Relaxed structures: Na3Bi

The outermost plane of Na on both faces of a (10-10) film of Na3Bi was replaced by Li or K. The film has 16 atoms in its cell. They relaxed, at the in-plane lattice that an earlier step gave it.

A (10-10) film of Na3Bi, about 9 Å thick, relaxed in PBEsol (GPAW):
16
Lattice="5.4104 0 0 0 9.6278 0 0 0 20.8041" pbc="T T F"
Na 0 5.317 6.609
Na 0 9.124 6.609
Bi 0 2.407 6.908
Na 2.705 7.221 7.964
Na 2.705 2.407 8.097
Bi 0 7.221 9.302
Na 0 0.814 9.709
Na 0 4 9.709
Na 2.705 5.628 11.095
Na 2.705 8.814 11.095
Bi 2.705 2.407 11.502
Na 0 7.221 12.707
Na 0 2.407 12.84
Bi 2.705 7.221 13.896
Na 2.705 0.503 14.195
Na 2.705 4.31 14.195

A (10-10) film of Na3Bi, about 9 Å thick, relaxed in LDA (SIESTA):
16
Lattice="5.4104 0 0 0 9.6278 0 0 0 20.8041" pbc="T T F"
Na 0 5.297 6.732
Na 0 9.145 6.732
Bi 0 2.407 7.023
Na 2.705 7.221 8.001
Na 2.705 2.407 8.151
Bi 0 7.221 9.297
Na 0 0.818 9.75
Na 0 3.995 9.75
Na 2.705 5.632 11.054
Na 2.705 8.809 11.054
Bi 2.705 2.407 11.507
Na 0 7.221 12.653
Na 0 2.407 12.803
Bi 2.705 7.221 13.781
Na 2.705 0.483 14.072
Na 2.705 4.331 14.072

A (10-10) film of Na3Bi, about 9 Å thick, with Li for the outermost Na, relaxed in PBEsol (GPAW):
16
Lattice="5.4104 0 0 0 9.6278 0 0 0 20.5866" pbc="T T F"
Bi 0 2.407 7.098
Li 0 5.052 7.159
Li 0 9.39 7.159
Na 2.705 7.221 7.362
Na 2.705 2.407 8.219
Bi 0 7.221 8.975
Na 0 0.878 9.997
Na 0 3.935 9.997
Na 2.705 5.692 10.59
Na 2.705 8.749 10.59
Bi 2.705 2.407 11.612
Na 0 7.221 12.367
Na 0 2.407 13.224
Li 2.705 0.238 13.428
Li 2.705 4.576 13.428
Bi 2.705 7.221 13.489

A (10-10) film of Na3Bi, about 9 Å thick, with Li for the outermost Na, relaxed in LDA (SIESTA):
16
Lattice="5.4104 0 0 0 9.6278 0 0 0 20.5866" pbc="T T F"
Bi 0 2.407 7.19
Li 0 5.049 7.197
Li 0 9.393 7.197
Na 2.705 7.221 7.465
Na 2.705 2.407 8.244
Bi 0 7.221 9.002
Na 0 0.882 10.003
Na 0 3.932 10.003
Na 2.705 5.696 10.584
Na 2.705 8.746 10.584
Bi 2.705 2.407 11.584
Na 0 7.221 12.343
Na 0 2.407 13.121
Li 2.705 0.235 13.39
Li 2.705 4.579 13.39
Bi 2.705 7.221 13.397

A (10-10) film of Na3Bi, about 9 Å thick, with K for the outermost Na, relaxed in PBEsol (GPAW):
16
Lattice="5.4104 0 0 0 9.6278 0 0 0 20.5866" pbc="T T F"
K 0 5.385 5.793
K 0 9.056 5.793
Bi 0 2.407 6.809
Na 2.705 7.221 8.001
Na 2.705 2.407 8.057
Bi 0 7.221 9.238
Na 0 0.75 9.512
Na 0 4.064 9.512
Na 2.705 5.564 11.074
Na 2.705 8.878 11.074
Bi 2.705 2.407 11.349
Na 0 7.221 12.529
Na 0 2.407 12.585
Bi 2.705 7.221 13.778
K 2.705 0.571 14.793
K 2.705 4.243 14.793

A (10-10) film of Na3Bi, about 9 Å thick, with K for the outermost Na, relaxed in LDA (SIESTA):
16
Lattice="5.4104 0 0 0 9.6278 0 0 0 20.5866" pbc="T T F"
K 0 5.411 6.041
K 0 9.031 6.041
Bi 0 2.407 6.861
Na 2.705 2.407 8.049
Na 2.705 7.221 8.094
Bi 0 7.221 9.252
Na 0 0.757 9.513
Na 0 4.057 9.513
Na 2.705 5.571 11.074
Na 2.705 8.871 11.074
Bi 2.705 2.407 11.335
Na 0 2.407 12.493
Na 0 7.221 12.538
Bi 2.705 7.221 13.726
K 2.705 0.597 14.545
K 2.705 4.217 14.545
